Relaxed structures: CdSn4Se5

In CdSn4Se5, every Sn atom was replaced by Ge or Pb. Each began in the structure of CdSn4Se5, and the atoms and the lattice relaxed within its symmetry.

CdSn4Se5 (I4/mmm), relaxed in PBEsol (our DFT code):
{"group": "I4/mmm", "cell": {"a": 4.179, "c": 29.314}, "sites": [["Cd", "2a", 0, 0, 0], ["Se", "2b", 0, 0, 0.5], ["Se", "4e", 0, 0, 0.095], ["Se", "4e", 0, 0, 0.3002], ["Sn", "4e", 0, 0, 0.2003], ["Sn", "4e", 0, 0, 0.4031]]}

CdSn4Se5 (I4/mmm), relaxed in optPBE-vdW (VASP):
{"group": "I4/mmm", "cell": {"a": 4.294, "c": 30.087}, "sites": [["Cd", "2a", 0, 0, 0], ["Se", "2b", 0, 0, 0.5], ["Se", "4e", 0, 0, 0.0942], ["Se", "4e", 0, 0, 0.2991], ["Sn", "4e", 0, 0, 0.2008], ["Sn", "4e", 0, 0, 0.4038]]}

CdSn4Se5 (I4/mmm), relaxed in HSE12s (our DFT code):
{"group": "I4/mmm", "cell": {"a": 4.238, "c": 29.774}, "sites": [["Cd", "2a", 0, 0, 0], ["Se", "2b", 0, 0, 0.5], ["Se", "4e", 0, 0, 0.0922], ["Se", "4e", 0, 0, 0.2977], ["Sn", "4e", 0, 0, 0.2023], ["Sn", "4e", 0, 0, 0.4053]]}

CdSn4Se5 (I4/mmm), relaxed in HSE06 (our DFT code):
{"group": "I4/mmm", "cell": {"a": 4.241, "c": 29.775}, "sites": [["Cd", "2a", 0, 0, 0], ["Se", "2b", 0, 0, 0.5], ["Se", "4e", 0, 0, 0.0923], ["Se", "4e", 0, 0, 0.2979], ["Sn", "4e", 0, 0, 0.2021], ["Sn", "4e", 0, 0, 0.4052]]}

CdSn4Se5 (I4/mmm), relaxed in LDA (SIESTA):
{"group": "I4/mmm", "cell": {"a": 4.178, "c": 29.3}, "sites": [["Cd", "2a", 0, 0, 0], ["Se", "2b", 0, 0, 0.5], ["Se", "4e", 0, 0, 0.0946], ["Se", "4e", 0, 0, 0.3001], ["Sn", "4e", 0, 0, 0.1999], ["Sn", "4e", 0, 0, 0.4031]]}

CdGe4Se5 (I4/mmm), unstable to distortion according to a learned potential, relaxed in optPBE-vdW (VASP):
{"group": "I4/mmm", "cell": {"a": 4.051, "c": 28.626}, "sites": [["Cd", "2a", 0, 0, 0], ["Ge", "4e", 0, 0, 0.2005], ["Ge", "4e", 0, 0, 0.3997], ["Se", "2b", 0, 0, 0.5], ["Se", "4e", 0, 0, 0.1007], ["Se", "4e", 0, 0, 0.3002]]}

CdGe4Se5 (I4/mmm), unstable to distortion according to a learned potential, relaxed in r2SCAN (our DFT code):
{"group": "I4/mmm", "cell": {"a": 3.985, "c": 28.175}, "sites": [["Cd", "2a", 0, 0, 0], ["Ge", "4e", 0, 0, 0.2005], ["Ge", "4e", 0, 0, 0.3995], ["Se", "2b", 0, 0, 0.5], ["Se", "4e", 0, 0, 0.1008], ["Se", "4e", 0, 0, 0.3004]]}

CdGe4Se5 (I4/mmm), unstable to distortion according to a learned potential, relaxed in HSE12s (our DFT code):
{"group": "I4/mmm", "cell": {"a": 3.981, "c": 28.149}, "sites": [["Cd", "2a", 0, 0, 0], ["Ge", "4e", 0, 0, 0.2005], ["Ge", "4e", 0, 0, 0.3995], ["Se", "2b", 0, 0, 0.5], ["Se", "4e", 0, 0, 0.1009], ["Se", "4e", 0, 0, 0.3003]]}

CdGe4Se5 (I4/mmm), unstable to distortion according to a learned potential, relaxed in HSE06 (our DFT code):
{"group": "I4/mmm", "cell": {"a": 3.984, "c": 28.169}, "sites": [["Cd", "2a", 0, 0, 0], ["Ge", "4e", 0, 0, 0.2005], ["Ge", "4e", 0, 0, 0.3996], ["Se", "2b", 0, 0, 0.5], ["Se", "4e", 0, 0, 0.1008], ["Se", "4e", 0, 0, 0.3003]]}

CdGe4Se5 (I4/mmm), unstable to distortion according to a learned potential, relaxed in LDA (SIESTA):
{"group": "I4/mmm", "cell": {"a": 3.956, "c": 27.918}, "sites": [["Cd", "2a", 0, 0, 0], ["Ge", "4e", 0, 0, 0.2009], ["Ge", "4e", 0, 0, 0.4005], ["Se", "2b", 0, 0, 0.5], ["Se", "4e", 0, 0, 0.0999], ["Se", "4e", 0, 0, 0.3003]]}

CdPb4Se5 (I4/mmm), relaxed in optPBE-vdW (VASP):
{"group": "I4/mmm", "cell": {"a": 4.382, "c": 30.584}, "sites": [["Cd", "2a", 0, 0, 0], ["Pb", "4e", 0, 0, 0.1994], ["Pb", "4e", 0, 0, 0.4037], ["Se", "2b", 0, 0, 0.5], ["Se", "4e", 0, 0, 0.0924], ["Se", "4e", 0, 0, 0.299]]}

CdPb4Se5 (I4/mmm), relaxed in HSE12s (our DFT code):
{"group": "I4/mmm", "cell": {"a": 4.329, "c": 30.209}, "sites": [["Cd", "2a", 0, 0, 0], ["Pb", "4e", 0, 0, 0.2002], ["Pb", "4e", 0, 0, 0.4048], ["Se", "2b", 0, 0, 0.5], ["Se", "4e", 0, 0, 0.091], ["Se", "4e", 0, 0, 0.2983]]}

CdPb4Se5 (I4/mmm), relaxed in LDA (SIESTA):
{"group": "I4/mmm", "cell": {"a": 4.259, "c": 29.777}, "sites": [["Cd", "2a", 0, 0, 0], ["Pb", "4e", 0, 0, 0.1987], ["Pb", "4e", 0, 0, 0.4029], ["Se", "2b", 0, 0, 0.5], ["Se", "4e", 0, 0, 0.0925], ["Se", "4e", 0, 0, 0.2993]]}

CdPb4Se5 (I4/mmm), held on the lattice of CdSn4Se5, relaxed in PBEsol (our DFT code):
{"group": "I4/mmm", "cell": {"a": 4.179, "c": 29.313}, "sites": [["Cd", "2a", 0, 0, 0], ["Pb", "4e", 0, 0, 0.1983], ["Pb", "4e", 0, 0, 0.4023], ["Se", "2b", 0, 0, 0.5], ["Se", "4e", 0, 0, 0.093], ["Se", "4e", 0, 0, 0.2991]]}

CdPb4Se5 (I4/mmm), held on the lattice of CdSn4Se5, relaxed in optPBE-vdW (VASP):
{"group": "I4/mmm", "cell": {"a": 4.294, "c": 30.093}, "sites": [["Cd", "2a", 0, 0, 0], ["Pb", "4e", 0, 0, 0.1986], ["Pb", "4e", 0, 0, 0.4027], ["Se", "2b", 0, 0, 0.5], ["Se", "4e", 0, 0, 0.0931], ["Se", "4e", 0, 0, 0.2991]]}

CdPb4Se5 (I4/mmm), held on the lattice of CdSn4Se5, relaxed in r2SCAN (our DFT code):
{"group": "I4/mmm", "cell": {"a": 4.239, "c": 29.756}, "sites": [["Cd", "2a", 0, 0, 0], ["Pb", "4e", 0, 0, 0.1987], ["Pb", "4e", 0, 0, 0.403], ["Se", "2b", 0, 0, 0.5], ["Se", "4e", 0, 0, 0.0924], ["Se", "4e", 0, 0, 0.2988]]}

CdPb4Se5 (I4/mmm), held on the lattice of CdSn4Se5, relaxed in HSE12s (our DFT code):
{"group": "I4/mmm", "cell": {"a": 4.238, "c": 29.777}, "sites": [["Cd", "2a", 0, 0, 0], ["Pb", "4e", 0, 0, 0.1991], ["Pb", "4e", 0, 0, 0.4034], ["Se", "2b", 0, 0, 0.5], ["Se", "4e", 0, 0, 0.0923], ["Se", "4e", 0, 0, 0.2988]]}

CdPb4Se5 (I4/mmm), held on the lattice of CdSn4Se5, relaxed in HSE06 (our DFT code):
{"group": "I4/mmm", "cell": {"a": 4.241, "c": 29.775}, "sites": [["Cd", "2a", 0, 0, 0], ["Pb", "4e", 0, 0, 0.199], ["Pb", "4e", 0, 0, 0.4033], ["Se", "2b", 0, 0, 0.5], ["Se", "4e", 0, 0, 0.0923], ["Se", "4e", 0, 0, 0.2988]]}

CdPb4Se5 (I4/mmm), held on the lattice of CdSn4Se5, relaxed in LDA (SIESTA):
{"group": "I4/mmm", "cell": {"a": 4.178, "c": 29.303}, "sites": [["Cd", "2a", 0, 0, 0], ["Pb", "4e", 0, 0, 0.1981], ["Pb", "4e", 0, 0, 0.4022], ["Se", "2b", 0, 0, 0.5], ["Se", "4e", 0, 0, 0.093], ["Se", "4e", 0, 0, 0.2992]]}
